Monoclinic Al3GaAs2Sb2 from first principles

This crystal was modelled from Al2AsSb (I-42d) by replacing 25% of the Al by Ga in an ordered pattern.

Method
We optimised the atoms and lattice with plane-wave HSE06 in our DFT code, keeping the symmetry. For comparison we relaxed it with r2SCAN (our DFT code) and the machine-learned potential MACE-MPA-0.

Computing times, on virtual CPUs of a shared AMD EPYC server
Method | k-points | One run
HSE06 (our DFT code) | 4×4×4 | 1.7 min on 2 CPUs
r2SCAN (our DFT code) | 6×6×6 | 2 min on 1 CPU
rSCAN (GPAW) | 6×6×6 | not given
B3PW91 (VASP) | 4×4×4 | not given
MACE-MPA-0 | n/a | under 1 s on 1 CPU
One run is the wall time to compute the 8-atom cell from scratch, at fixed geometry with those k-points, plus any analysis of its bands, orbitals and charges, which differs between methods. Semilocal runs correct the energies, forces and stresses of HSE06 (our DFT code) for a coarse k-mesh, and a single run's time leaves them out.

Spin-orbit coupling is left out of the properties listed below, though the crystal holds Sb. The hardness isn't simulated, but is estimated as 0.151 times the shear modulus, by Teter's empirical rule. In tests on known covalent crystals, that was typically within 20% of the measured hardness, and at times 50% off. It leaves out the hardening of real samples by alloying, dopants and other defects.

Structure
The crystal is monoclinic (C2). Its primitive cell in POSCAR format:
Al3GaAs2Sb2
1.0
-2.9651 2.9625 5.9047
2.9611 -2.9625 5.9027
2.9651 2.9625 -5.9047
Ga Al As Sb
1 3 2 2
Direct
0.6016 0.625 0.4766
0.3745 0.8488 0.9734
0.1503 0.125 0.5253
0.8746 0.4012 0.0257
0.25 0.7501 0.4999
0.4998 0.4999 0.9998
0.7493 0.2499 0.4998
0.9999 0.0001 0.9994

Properties
Property | HSE06 | r2SCAN | MACE-MPA-0
Band gap (eV) | 1.74 | 1.42 | n/a
Formation energy (eV/atom) | −0.413 | −0.404 | −0.287
Volume per atom (Å³) | 25.91 | 25.90 | 26.37
Bulk modulus (GPa) | n/a | n/a | 59
Vickers hardness estimate (GPa) | n/a | n/a | 4.4
Harmonic-mean electron mass (m_e) | n/a | 0.173 | n/a

In HSE06 the gap is indirect.

Stability
At 0 K, HSE06 finds no imaginary vibration at the zone centre.